Relaxed structures: Al2O3

In Al2O3, one Al atom in 14 (6-fold site) was replaced by Si, Zn or Pb. All runs used one cell of 35 atoms, in which the atoms and the lattice relaxed.

Si substituting for Al (6-fold site) in Al2O3 (R3m), 1 in 14, relaxed in r2SCAN:
{"group": "R3", "cell": {"a": 7.964, "c": 17.482}, "sites": [["Al", "3a", 0, 0, 0.4501], ["Al", "9b", 0.0476, 0.8107, 0.1206], ["Al", "9b", 0.0485, 0.8102, 0.6158], ["Al", "9b", 0.1426, 0.4279, 0.9508], ["Al", "9b", 0.1435, 0.43, 0.4471], ["O", "3a", 0, 0, 0.1186], ["O", "3a", 0, 0, 0.337], ["O", "3a", 0, 0, 0.5604], ["O", "9b", 0.0452, 0.8232, 0.0012], ["O", "9b", 0.0454, 0.8065, 0.2295], ["O", "9b", 0.0472, 0.8073, 0.779], ["O", "9b", 0.1415, 0.4267, 0.115], ["O", "9b", 0.1415, 0.4285, 0.3348], ["O", "9b", 0.1518, 0.4397, 0.5608], ["Si", "3a", 0, 0, 0.9491]]}

Si substituting for Al (6-fold site) in Al2O3 (R3m), 1 in 14, relaxed in PBEsol:
{"group": "R3", "cell": {"a": 7.997, "c": 17.46}, "sites": [["Al", "3a", 0, 0, 0.8788], ["Al", "9b", 0.0476, 0.8107, 0.5487], ["Al", "9b", 0.0483, 0.81, 0.0446], ["Al", "9b", 0.1427, 0.428, 0.3795], ["Al", "9b", 0.1434, 0.4301, 0.876], ["O", "3a", 0, 0, 0.5472], ["O", "3a", 0, 0, 0.7657], ["O", "3a", 0, 0, 0.989], ["O", "9b", 0.0451, 0.8063, 0.6581], ["O", "9b", 0.0451, 0.8233, 0.4301], ["O", "9b", 0.0471, 0.8072, 0.2071], ["O", "9b", 0.1413, 0.4285, 0.7633], ["O", "9b", 0.1414, 0.4268, 0.5434], ["O", "9b", 0.1525, 0.4407, 0.9894], ["Si", "3a", 0, 0, 0.3776]]}

Zn substituting for Al (6-fold site) in Al2O3 (R3m), 1 in 14, spin-polarized, relaxed in r2SCAN:
{"group": "R3", "cell": {"a": 7.994, "c": 17.31}, "sites": [["Al", "3a", 0, 0, 0.8777], ["Al", "9b", 0.0453, 0.8099, 0.0453], ["Al", "9b", 0.0469, 0.8087, 0.5448], ["Al", "9b", 0.1431, 0.4277, 0.8776], ["Al", "9b", 0.1437, 0.4311, 0.3781], ["O", "3a", 0, 0, 0.539], ["O", "3a", 0, 0, 0.7647], ["O", "3a", 0, 0, 0.9895], ["O", "9b", 0.0486, 0.8113, 0.2126], ["O", "9b", 0.0493, 0.8131, 0.6549], ["O", "9b", 0.0509, 0.795, 0.4324], ["O", "9b", 0.1299, 0.4112, 0.9887], ["O", "9b", 0.1437, 0.429, 0.5429], ["O", "9b", 0.1446, 0.4299, 0.7661], ["Zn", "3a", 0, 0, 0.3782]]}

Zn substituting for Al (6-fold site) in Al2O3 (R3m), 1 in 14, spin-polarized, relaxed in PBEsol:
{"group": "R3", "cell": {"a": 8.028, "c": 17.287}, "sites": [["Al", "3a", 0, 0, 0.8777], ["Al", "9b", 0.0454, 0.8098, 0.0454], ["Al", "9b", 0.0469, 0.8088, 0.5446], ["Al", "9b", 0.1432, 0.4277, 0.8779], ["Al", "9b", 0.1436, 0.4308, 0.3782], ["O", "3a", 0, 0, 0.5389], ["O", "3a", 0, 0, 0.7646], ["O", "3a", 0, 0, 0.9894], ["O", "9b", 0.0487, 0.8113, 0.2126], ["O", "9b", 0.0494, 0.813, 0.6549], ["O", "9b", 0.0509, 0.7951, 0.4324], ["O", "9b", 0.1299, 0.4111, 0.9887], ["O", "9b", 0.1438, 0.429, 0.5426], ["O", "9b", 0.1447, 0.4301, 0.7661], ["Zn", "3a", 0, 0, 0.3781]]}

Pb substituting for Al (6-fold site) in Al2O3 (R3m), 1 in 14, spin-polarized, relaxed in r2SCAN:
{"group": "R3", "cell": {"a": 8.095, "c": 17.425}, "sites": [["Al", "3a", 0, 0, 0.8763], ["Al", "9b", 0.0406, 0.8137, 0.0459], ["Al", "9b", 0.046, 0.8046, 0.5452], ["Al", "9b", 0.1408, 0.4239, 0.8772], ["Al", "9b", 0.1464, 0.4392, 0.3775], ["O", "3a", 0, 0, 0.5339], ["O", "3a", 0, 0, 0.7629], ["O", "3a", 0, 0, 0.9904], ["O", "9b", 0.0487, 0.8152, 0.2162], ["O", "9b", 0.0488, 0.8156, 0.6537], ["O", "9b", 0.0508, 0.774, 0.4342], ["O", "9b", 0.1119, 0.3889, 0.9878], ["O", "9b", 0.1456, 0.432, 0.7674], ["O", "9b", 0.1469, 0.4309, 0.5411], ["Pb", "3a", 0, 0, 0.3768]]}

Pb substituting for Al (6-fold site) in Al2O3 (R3m), 1 in 14, spin-polarized, relaxed in PBEsol:
{"group": "R3", "cell": {"a": 8.124, "c": 17.418}, "sites": [["Al", "3a", 0, 0, 0.4478], ["Al", "9b", 0.0404, 0.8134, 0.6172], ["Al", "9b", 0.0461, 0.8047, 0.1167], ["Al", "9b", 0.1411, 0.4242, 0.4487], ["Al", "9b", 0.1461, 0.4388, 0.9492], ["O", "3a", 0, 0, 0.105], ["O", "3a", 0, 0, 0.3344], ["O", "3a", 0, 0, 0.5615], ["O", "9b", 0.0488, 0.8151, 0.7877], ["O", "9b", 0.049, 0.8156, 0.2252], ["O", "9b", 0.0511, 0.774, 0.0057], ["O", "9b", 0.1124, 0.3893, 0.5592], ["O", "9b", 0.1455, 0.4322, 0.3387], ["O", "9b", 0.1466, 0.4307, 0.1123], ["Pb", "3a", 0, 0, 0.9485]]}
